Monoclinic Sr5CaSSe3Te2 from first principles

Sr5CaSSe3Te2 was built from Ba6SSe3Te2 (C2/m) by replacing Ba by Ca, then replacing 83.3% of the Ca by Sr in an ordered pattern.

Method
VASP relaxed the cell in HSE06, with PBE PAW potentials (S, Ca_sv, Se, Sr_sv, Te_GW), a 450 eV cutoff, Gaussian smearing of 0.02 eV, 25% exact exchange screened at 0.2 1/Å, and energies, forces and stresses corrected to twice the k-points along each axis by r2SCAN's change. A copy was also relaxed with r2SCAN (VASP).

Computing times, on virtual CPUs of a shared Intel Xeon server
Method | k-points | One run
HSE06 (VASP) | 3×2×3 | 8.6 min on 16 CPUs
r2SCAN (VASP) | 6×3×6 | 4 min on 16 CPUs
One run is the wall time to compute the 12-atom cell from scratch, at fixed geometry with those k-points, plus any analysis of its bands, orbitals and charges, which differs between methods. Semilocal runs correct the energies, forces and stresses of HSE06 (VASP) for a coarse k-mesh, and a single run's time leaves them out.

Spin-orbit coupling is left out of the properties listed below, though the crystal holds Te. The formation energy's elemental references include the S8 molecule. The HSE06 k-mesh is coarse, which can put its gap about 0.1 eV off.

Properties
Property | Method and value
Band gap (eV) | HSE06 gives 2.65, r2SCAN gives 2.25
Formation energy (eV/atom) | HSE06 gives −2.110, r2SCAN gives −2.220
Volume per atom (Å³) | HSE06 gives 31.81, r2SCAN gives 31.94

In HSE06 the gap is indirect; the valence edge is mainly Te p and Se p.

Stability
At 0 K, the machine-learned potential SevenNet-0 finds no imaginary vibration in a supercell of 48 atoms. Its HSE06 energy of mixing from Ca6SSe3Te2 and Sr6SSe3Te2 in the C2/m structure is +14 meV/atom.

Structure
The crystal is monoclinic (Cm). Its primitive cell in POSCAR format:
Sr5CaSSe3Te2
1.0
-4.4773 0 0
0 -8.9916 0.0031
2.2386 2.2441 9.4811
S Se Te Sr Ca
1 3 2 5 1
Direct
0.0002 0.5074 0.0004
0.9996 0.9919 0.9991
0.3376 0.6662 0.6752
0.6666 0.3365 0.3332
0.333 0.167 0.6659
0.6631 0.8304 0.3262
0.1607 0.0919 0.3213
0.8383 0.9055 0.6766
0.1621 0.5713 0.3242
0.8392 0.4315 0.6783
0.5029 0.2599 0.0057
0.4969 0.7403 0.9938